Relaxed structures: ZnWN2

Biaxial strain was applied to ZnWN2 in the (10-10) plane. Positive strain is tensile. Indices refer to the conventional cell of the ordered crystal (P63/mmc). The atoms and the rest of the lattice relaxed, so that the only stress is the imposed one.

ZnWN2 (P63/mmc), -0.75% biaxial strain in the (10-10) plane, relaxed in r2SCAN (VASP):
{"group": "Cmcm", "cell": {"a": 2.888, "b": 5.063, "c": 10.713}, "sites": [["N", "8f", 0, 0.3344, 0.1288], ["W", "4c", 0, 0.3323, 0.75], ["Zn", "4a", 0, 0, 0]]}

ZnWN2 (P63/mmc), -0.75% biaxial strain in the (10-10) plane, relaxed in PBEsol (Quantum ESPRESSO):
{"group": "Cmcm", "cell": {"a": 2.873, "b": 5.037, "c": 10.672}, "sites": [["N", "8f", 0, 0.3344, 0.1291], ["W", "4c", 0, 0.3325, 0.75], ["Zn", "4a", 0, 0, 0]]}

ZnWN2 (P63/mmc), -1.5% biaxial strain in the (10-10) plane, relaxed in r2SCAN (VASP):
{"group": "Cmcm", "cell": {"a": 2.866, "b": 5.086, "c": 10.632}, "sites": [["N", "8f", 0, 0.3348, 0.1282], ["W", "4c", 0, 0.3321, 0.75], ["Zn", "4a", 0, 0, 0]]}

ZnWN2 (P63/mmc), -1.5% biaxial strain in the (10-10) plane, relaxed in PBEsol (Quantum ESPRESSO):
{"group": "Cmcm", "cell": {"a": 2.851, "b": 5.061, "c": 10.591}, "sites": [["N", "8f", 0, 0.3347, 0.1285], ["W", "4c", 0, 0.3324, 0.75], ["Zn", "4a", 0, 0, 0]]}

ZnWN2 (P63/mmc), -2.25% biaxial strain in the (10-10) plane, relaxed in r2SCAN (VASP):
{"group": "Cmcm", "cell": {"a": 2.844, "b": 5.111, "c": 10.551}, "sites": [["N", "8f", 0, 0.3347, 0.1277], ["W", "4c", 0, 0.3323, 0.75], ["Zn", "4a", 0, 0, 0]]}

ZnWN2 (P63/mmc), -2.25% biaxial strain in the (10-10) plane, relaxed in PBEsol (Quantum ESPRESSO):
{"group": "Cmcm", "cell": {"a": 2.829, "b": 5.086, "c": 10.511}, "sites": [["N", "8f", 0, 0.3342, 0.128], ["W", "4c", 0, 0.3331, 0.75], ["Zn", "4a", 0, 0, 0]]}

ZnWN2 (P63/mmc), -2.25% biaxial strain in the (10-10) plane, other dimensions held, relaxed in r2SCAN (VASP):
{"group": "Cmcm", "cell": {"a": 2.844, "b": 5.04, "c": 10.551}, "sites": [["N", "8f", 0, 0.3337, 0.1275], ["W", "4c", 0, 0.3333, 0.75], ["Zn", "4a", 0, 0, 0]]}

ZnWN2 (P63/mmc), -2.25% biaxial strain in the (10-10) plane, other dimensions held, relaxed in PBEsol (Quantum ESPRESSO):
{"group": "Cmcm", "cell": {"a": 2.829, "b": 5.013, "c": 10.511}, "sites": [["N", "8f", 0, 0.3333, 0.1277], ["W", "4c", 0, 0.3338, 0.75], ["Zn", "4a", 0, 0, 0]]}
